Relaxed structures: Au2Ag3Cu3

In Au2Ag3Cu3, one Au atom in 8 (next to 4 Ag and 8 Cu) was replaced by Cd or Pt. All runs used one cell of 32 atoms, in which the atoms and the lattice relaxed.

Au2Ag3Cu3 (P4mm), relaxed in PBEsol (VASP):
{"group": "P4mm", "cell": {"a": 3.934, "c": 7.649}, "sites": [["Ag", "1b", 0.5, 0.5, 0.5189], ["Ag", "2c", 0, 0.5, 0.2424], ["Au", "1a", 0, 0, 0.5225], ["Au", "1a", 0, 0, 0.9792], ["Cu", "1b", 0.5, 0.5, 0.9778], ["Cu", "2c", 0, 0.5, 0.7584]]}

Cd substituting for Au (next to 4 Ag and 8 Cu) in Au2Ag3Cu3 (P4mm), 1 in 8, relaxed in PBEsol (VASP):
{"group": "I4mm", "cell": {"a": 7.885, "c": 15.313}, "sites": [["Ag", "8c", 0.2498, 0.2498, 0.2406], ["Ag", "8d", 0, 0.249, 0.3784], ["Ag", "8d", 0, 0.2511, 0.8783], ["Au", "2a", 0, 0, 0.2367], ["Au", "2a", 0, 0, 0.5106], ["Au", "2a", 0, 0, 0.7395], ["Au", "4b", 0, 0.5, 0.01], ["Au", "4b", 0, 0.5, 0.2394], ["Cd", "2a", 0, 0, 0.0086], ["Cu", "8c", 0.2472, 0.2472, 0.5116], ["Cu", "8d", 0, 0.2498, 0.6214], ["Cu", "8d", 0, 0.2529, 0.1212]]}

Pt substituting for Au (next to 4 Ag and 8 Cu) in Au2Ag3Cu3 (P4mm), 1 in 8, relaxed in PBEsol (VASP):
{"group": "I4mm", "cell": {"a": 7.866, "c": 15.219}, "sites": [["Ag", "8c", 0.2499, 0.2499, 0.7407], ["Ag", "8d", 0, 0.2487, 0.8793], ["Ag", "8d", 0, 0.2507, 0.3791], ["Au", "2a", 0, 0, 0.24], ["Au", "2a", 0, 0, 0.5102], ["Au", "2a", 0, 0, 0.7381], ["Au", "4b", 0, 0.5, 0.0108], ["Au", "4b", 0, 0.5, 0.2382], ["Cu", "8c", 0.2466, 0.2466, 0.0106], ["Cu", "8d", 0, 0.2475, 0.1204], ["Cu", "8d", 0, 0.2499, 0.6204], ["Pt", "2a", 0, 0, 0.0117]]}
